Relaxed structures: BiSb

Films of BiSb with (11-20) faces were cut to different thicknesses. Each has the bulk's composition, and bare surfaces. The in-plane lattice was held at the bulk's, and all atoms relaxed.

The (11-20) surface of BiSb (R3m), 4.5 Å film, relaxed in PBE (VASP):
4
Lattice="6.5138 0.0022 0 -0.3283 4.7086 0 0 0 15.2437" pbc="T T F"
Sb 1.498 0.004 6.44
Bi 4.687 4.706 6.931
Bi 1.594 2.351 8.313
Sb 4.591 2.36 8.804

The (11-20) surface of BiSb (R3m), 6.7 Å film, relaxed in PBE (VASP):
6
Lattice="6.5138 0.0022 0 -0.3283 4.7086 0 0 0 17.4875" pbc="T T F"
Sb 1.405 0.096 6.631
Bi 4.82 4.616 6.659
Sb 4.594 2.275 8.744
Bi 1.512 2.432 8.744
Bi 4.82 4.616 10.829
Sb 1.405 0.096 10.856

The (11-20) surface of BiSb (R3m), 9.0 Å film, relaxed in PBE (VASP):
8
Lattice="6.5138 0.0022 0 -0.3283 4.7086 0 0 0 19.7312" pbc="T T F"
Sb 1.484 0.005 6.309
Bi 4.726 4.706 6.917
Bi 1.58 2.346 8.22
Sb 4.581 2.364 8.807
Sb 1.488 0.009 10.924
Bi 4.672 4.701 11.512
Bi 1.634 2.351 12.814
Sb 4.577 2.36 13.422

The (11-20) surface of BiSb (R3m), 11.2 Å film, relaxed in PBE (VASP):
10
Lattice="6.5138 0.0022 0 -0.3283 4.7086 0 0 0 21.9749" pbc="T T F"
Sb 1.445 0.088 6.648
Bi 4.774 4.623 6.702
Sb 4.588 2.307 8.695
Bi 1.544 2.431 8.66
Sb 1.433 0.078 10.987
Bi 4.793 4.578 10.987
Sb 4.588 2.307 13.28
Bi 1.544 2.431 13.315
Sb 1.445 0.088 15.327
Bi 4.774 4.623 15.272
